Relaxed structures: La6YAl

One point defect at a time was put into La6YAl: Al vacancy; La vacancy (next to 8 La and 4 Y). The perfect cell has 32 atoms. Its lattice was held, and the atoms relaxed.

La6YAl (P4/mmm), relaxed in r2SCAN (VASP):
{"group": "P4/mmm", "cell": {"a": 5.069, "c": 10.476}, "sites": [["Al", "1d", 0.5, 0.5, 0.5], ["La", "1a", 0, 0, 0], ["La", "1b", 0, 0, 0.5], ["La", "4i", 0, 0.5, 0.263], ["Y", "1c", 0.5, 0.5, 0]]}

La6YAl (P4/mmm), relaxed in PBEsol (Quantum ESPRESSO):
{"group": "P4/mmm", "cell": {"a": 4.985, "c": 10.108}, "sites": [["Al", "1d", 0.5, 0.5, 0.5], ["La", "1a", 0, 0, 0], ["La", "1b", 0, 0, 0.5], ["La", "4i", 0, 0.5, 0.2607], ["Y", "1c", 0.5, 0.5, 0]]}

A neutral Al vacancy in La6YAl (P4/mmm), 32-atom cell, relaxed in r2SCAN (VASP):
{"group": "I4/mmm", "cell": {"a": 10.139, "c": 20.952}, "sites": [["Al", "2a", 0, 0, 0], ["Al", "4c", 0, 0.5, 0], ["La", "8f", 0.25, 0.25, 0.25], ["La", "8h", 0.2394, 0.2394, 0], ["La", "16n", 0, 0.2509, 0.3786], ["La", "16n", 0, 0.255, 0.1179], ["Y", "4d", 0, 0.5, 0.25], ["Y", "4e", 0, 0, 0.2501]]}

A neutral Al vacancy in La6YAl (P4/mmm), 32-atom cell, relaxed in PBEsol (Quantum ESPRESSO):
{"group": "I4/mmm", "cell": {"a": 9.971, "c": 20.217}, "sites": [["Al", "2a", 0, 0, 0], ["Al", "4c", 0, 0.5, 0], ["La", "8f", 0.25, 0.25, 0.25], ["La", "8h", 0.2409, 0.2409, 0], ["La", "16n", 0, 0.2512, 0.3791], ["La", "16n", 0, 0.2531, 0.1197], ["Y", "4d", 0, 0.5, 0.25], ["Y", "4e", 0, 0, 0.2499]]}

A neutral La vacancy (next to 8 La and 4 Y) in La6YAl (P4/mmm), 32-atom cell, relaxed in r2SCAN (VASP):
{"group": "I4/mmm", "cell": {"a": 10.139, "c": 20.952}, "sites": [["Al", "8f", 0.25, 0.25, 0.25], ["La", "2b", 0, 0, 0.5], ["La", "4c", 0, 0.5, 0], ["La", "4d", 0, 0.5, 0.25], ["La", "4e", 0, 0, 0.2537], ["La", "16n", 0, 0.2443, 0.1346], ["La", "16n", 0, 0.2537, 0.371], ["Y", "8h", 0.238, 0.238, 0]]}

A neutral La vacancy (next to 8 La and 4 Y) in La6YAl (P4/mmm), 32-atom cell, relaxed in PBEsol (Quantum ESPRESSO):
{"group": "I4/mmm", "cell": {"a": 9.971, "c": 20.217}, "sites": [["Al", "8f", 0.25, 0.25, 0.25], ["La", "2b", 0, 0, 0.5], ["La", "4c", 0, 0.5, 0], ["La", "4d", 0, 0.5, 0.25], ["La", "4e", 0, 0, 0.2534], ["La", "16n", 0, 0.2438, 0.1315], ["La", "16n", 0, 0.254, 0.3708], ["Y", "8h", 0.2434, 0.2434, 0]]}
